Relaxed structures: CsLuSn2O6

In CsLuSn2O6 at 1.5 GPa, every Cs atom was replaced by K or Rb. Each began in the structure of CsLuSn2O6, and the atoms and the lattice relaxed at 1.5 GPa within its symmetry.

CsLuSn2O6 (Amm2), at 1.5 GPa, relaxed in PBEsol (GPAW):
{"group": "Amm2", "cell": {"a": 8.087, "b": 5.726, "c": 5.845}, "sites": [["Cs", "2a", 0, 0, 0.9935], ["Lu", "2b", 0.5, 0, 0.0809], ["O", "2a", 0, 0, 0.4942], ["O", "2b", 0.5, 0, 0.4606], ["O", "8f", 0.2939, 0.2396, 0.2323], ["Sn", "4c", 0.251, 0, 0.5007]]}

CsLuSn2O6 (Amm2), at 1.5 GPa, relaxed in AM05 (SIESTA):
{"group": "Amm2", "cell": {"a": 8.194, "b": 5.781, "c": 5.902}, "sites": [["Cs", "2a", 0, 0, 0.9968], ["Lu", "2b", 0.5, 0, 0.0799], ["O", "2a", 0, 0, 0.496], ["O", "2b", 0.5, 0, 0.4569], ["O", "8f", 0.2969, 0.2387, 0.2316], ["Sn", "4c", 0.2507, 0, 0.5019]]}

KLuSn2O6 (Amm2), at 1.5 GPa, relaxed in r2SCAN (VASP):
{"group": "Amm2", "cell": {"a": 8.058, "b": 5.642, "c": 5.771}, "sites": [["K", "2a", 0, 0, 0.9988], ["Lu", "2b", 0.5, 0, 0.0772], ["O", "2a", 0, 0, 0.4977], ["O", "2b", 0.5, 0, 0.464], ["O", "8f", 0.2867, 0.2388, 0.2312], ["Sn", "4c", 0.2479, 0, 0.4987]]}

KLuSn2O6 (Amm2), at 1.5 GPa, relaxed in PBEsol (GPAW):
{"group": "Amm2", "cell": {"a": 8.05, "b": 5.625, "c": 5.759}, "sites": [["K", "2a", 0, 0, 0.001], ["Lu", "2b", 0.5, 0, 0.0772], ["O", "2a", 0, 0, 0.4988], ["O", "2b", 0.5, 0, 0.4628], ["O", "8f", 0.2885, 0.238, 0.2305], ["Sn", "4c", 0.2481, 0, 0.499]]}

KLuSn2O6 (Amm2), at 1.5 GPa, relaxed in AM05 (SIESTA):
{"group": "Amm2", "cell": {"a": 8.164, "b": 5.688, "c": 5.82}, "sites": [["K", "2a", 0, 0, 0.0062], ["Lu", "2b", 0.5, 0, 0.0761], ["O", "2a", 0, 0, 0.502], ["O", "2b", 0.5, 0, 0.459], ["O", "8f", 0.2921, 0.2367, 0.2292], ["Sn", "4c", 0.2481, 0, 0.4999]]}

RbLuSn2O6 (Amm2), at 1.5 GPa, relaxed in r2SCAN (VASP):
{"group": "Amm2", "cell": {"a": 8.072, "b": 5.682, "c": 5.803}, "sites": [["Lu", "2b", 0.5, 0, 0.0784], ["O", "2a", 0, 0, 0.496], ["O", "2b", 0.5, 0, 0.4631], ["O", "8f", 0.2888, 0.2395, 0.2321], ["Rb", "2a", 0, 0, 0.9953], ["Sn", "4c", 0.2491, 0, 0.4994]]}

RbLuSn2O6 (Amm2), at 1.5 GPa, relaxed in PBEsol (GPAW):
{"group": "Amm2", "cell": {"a": 8.06, "b": 5.662, "c": 5.79}, "sites": [["Lu", "2b", 0.5, 0, 0.0788], ["O", "2a", 0, 0, 0.4968], ["O", "2b", 0.5, 0, 0.4621], ["O", "8f", 0.2903, 0.2388, 0.2315], ["Rb", "2a", 0, 0, 0.9965], ["Sn", "4c", 0.2491, 0, 0.4997]]}

RbLuSn2O6 (Amm2), at 1.5 GPa, relaxed in AM05 (SIESTA):
{"group": "Amm2", "cell": {"a": 8.172, "b": 5.722, "c": 5.851}, "sites": [["Lu", "2b", 0.5, 0, 0.0779], ["O", "2a", 0, 0, 0.4994], ["O", "2b", 0.5, 0, 0.4583], ["O", "8f", 0.2938, 0.2377, 0.2306], ["Rb", "2a", 0, 0, 0.0006], ["Sn", "4c", 0.249, 0, 0.5007]]}
